Cd6SeS5 (P31m)

This crystal was built from CdSe (P63mc) by replacing 83.3% of the Se by S in an ordered pattern.

Method
We optimised the atoms and lattice with plane-wave PBEsol, keeping the symmetry. We then ran r2SCAN+rVV10+SOC on the result. For comparison we relaxed it with the machine-learned potential PET-OMAD-S.

Computing times, on virtual CPUs of a shared Intel Xeon (Granite Rapids) server
Method | k-points | One run
PBEsol | 4×4×4 | 77 s on 1 CPU
r2SCAN+rVV10+SOC | 4×4×4 | 5.7 min on 2 CPUs
PET-OMAD-S | n/a | under 1 s on 1 CPU
One run is the wall time to compute the 12-atom cell from scratch, at fixed geometry with those k-points, plus any analysis of its bands, orbitals and charges, which differs between methods.

The formation energy's elemental references include the S8 molecule.

Properties
Band gap (eV): PBEsol gives 0.98, r2SCAN+rVV10+SOC gives 1.49
Formation energy (eV/atom): PBEsol gives −0.631, PET-OMAD-S gives −0.621
Volume per atom (Å³): PBEsol gives 25.24, PET-OMAD-S gives 25.29
Bulk modulus (GPa): PBEsol gives 60, PET-OMAD-S gives 59
Harmonic-mean electron mass (m_e): PBEsol gives 0.107, r2SCAN+rVV10+SOC gives 0.146

In PBEsol the gap is direct in this ordered cell; the valence edge is mainly S p; the conduction edge is mainly Cd s and S s.

Stability
At 0 K, PBEsol finds no imaginary vibration at the zone centre.

Structure
The crystal is trigonal (P31m). Its primitive cell in extended XYZ format, in Å:
12
Lattice="0 0 -6.7608 -6.2294 3.5965 0 0 7.1931 0" pbc="T T T"
S -2.056 1.187 -0.832
S -4.153 4.82 -0.832
S -0.021 4.783 -0.832
S -2.076 5.994 -4.222
S 0 2.398 -4.222
Se -4.153 2.398 -4.227
Cd -2.012 1.162 -3.357
Cd -4.153 4.87 -3.357
Cd -0.065 4.758 -3.357
Cd -2.076 5.994 -6.75
Cd -4.153 2.398 -0.102
Cd 0 2.398 -6.75